Relaxed structures: BaAl2TiO6

In BaAl2TiO6, every Ba atom was replaced by Mg, Ca, Sr or Pb. Each began in the structure of BaAl2TiO6, and the atoms and the lattice relaxed within its symmetry.

SrAl2TiO6 (P4/mmm), held on the lattice of BaAl2TiO6, relaxed in PBEsol (VASP):
{"group": "P4/mmm", "cell": {"a": 3.729, "c": 7.392}, "sites": [["Al", "2g", 0, 0, 0.243], ["O", "1a", 0, 0, 0], ["O", "1b", 0, 0, 0.5], ["O", "4i", 0, 0.5, 0.2144], ["Sr", "1d", 0.5, 0.5, 0.5], ["Ti", "1c", 0.5, 0.5, 0]]}
